Relaxed structures: NbCl4

In NbCl4, a fraction x of the Cl atoms was replaced by Br. Every composition used one cell of 10 atoms with 8 of these sites, and the atoms and the lattice relaxed.

NbCl4 (C2/m), relaxed in PBE+D3(BJ):
{"group": "C2/m", "cell": {"a": 11.808, "b": 6.808, "c": 8.236, "beta": 131.73}, "sites": [["Cl", "4i", 0.1886, 0.5, 0.1566], ["Cl", "4i", 0.2154, 0, 0.1784], ["Cl", "8j", 0.0306, 0.2449, 0.3071], ["Nb", "4g", 0, 0.2202, 0]]}

NbBr4 (C2/m), relaxed in PBE+D3(BJ):
{"group": "C2/m", "cell": {"a": 12.359, "b": 7.151, "c": 8.699, "beta": 131.69}, "sites": [["Br", "4i", 0.1915, 0.5, 0.1556], ["Br", "4i", 0.2201, 0, 0.1775], ["Br", "8j", 0.0347, 0.2449, 0.3137], ["Nb", "4g", 0, 0.2168, 0]]}
